Crystal record: DyCo4C4 (P42/n)

The starting structure is that of LaIr4B4 (P42/n), with La replaced by Dy, Ir replaced by Co, and B replaced by C.

Method
VASP relaxed the atoms and the lattice in PBE, with PBE PAW potentials (C, Co, Dy_3), a 520 eV cutoff, Gaussian smearing of 0.1 eV and 4×4×7 k-points along the computed cell's own vectors. The spins are collinear and spin–orbit coupling is left out, so no moment has an orbital part. An atom's moment is the part within a sphere round it, so the atoms' moments needn't add up to the cell's.

Computing times, on virtual CPUs of a shared Intel Xeon server
Method | k-points | Work | Runs | Total CPU time
PBE (VASP) | 4×4×7 | 1 cell of 18 atoms, relaxed | 6 | 65 min
A total includes any relaxation, mostly from another method's geometry, and further runs for band edges, spin states, other properties or references, whose cells and meshes can differ.

The 4f electrons of Dy are frozen in the core, as in Dy³⁺, so no computed moment includes theirs. By Hund's rules the free ion has 10 μB, from spin and orbit together, and a crystal's field can lower that. The PBE formation energy is against the pure elements, each relaxed by the same method, and has no fitted corrections. In a test on known compounds, such values lay typically 0.05 eV per atom from measured enthalpies, and over 0.18 in one case of ten.

Structure
The crystal is tetragonal (P42/n). Its 18-atom cell in JSON:
{"lattice_angstrom": [[7.0377, 0.0, 0.0], [0.0, 7.0377, 0.0], [0.0, 0.0, 3.5679]], "species": ["C", "C", "C", "C", "C", "C", "C", "C", "Co", "Co", "Co", "Co", "Co", "Co", "Co", "Co", "Dy", "Dy"], "fractional": [[0.7849, 0.6744, 0.6265], [0.2849, 0.1744, 0.8735], [0.8256, 0.2849, 0.1265], [0.1744, 0.7151, 0.1265], [0.2151, 0.3256, 0.6265], [0.7151, 0.8256, 0.8735], [0.6744, 0.2151, 0.3735], [0.3256, 0.7849, 0.3735], [0.0912, 0.3362, 0.139], [0.9088, 0.6638, 0.139], [0.1638, 0.5912, 0.639], [0.6638, 0.0912, 0.861], [0.4088, 0.1638, 0.361], [0.5912, 0.8362, 0.361], [0.3362, 0.9088, 0.861], [0.8362, 0.4088, 0.639], [0.5, 0.5, 0.0], [0.0, 0.0, 0.5]]}

Spin moments in μB, without the 4f electrons of Dy, in the same order of atoms:
PBE: 0.00 0.00 0.00 0.00 0.00 0.00 0.00 0.00 0.00 0.00 0.00 0.00 0.00 0.00 0.00 0.00 0.00 0.00

Results
Net spin moment of the 18-atom cell, without the 4f electrons of Dy: PBE gives 0.00 μB
Formation energy: PBE gives 0.079 eV/atom
Volume: PBE gives 9.82 Å³ per atom

In PBE the state given has no atom with a moment of 0.1 μB or more, and no gap or one of under 0.1 eV. Its spins started with sizes of 2.5 μB on Co. The crystal was first relaxed from a start with parallel spins, and two other patterns of signs were then tried at that geometry. Both ended with much the same moments as the first. An order that wasn't tried may lie lower. The relaxation kept the symmetry of the atoms and their starting spins. Any distortions of under 0.02 Å were then averaged out.

As the formation energy is positive, the crystal is unstable against its elements in this method.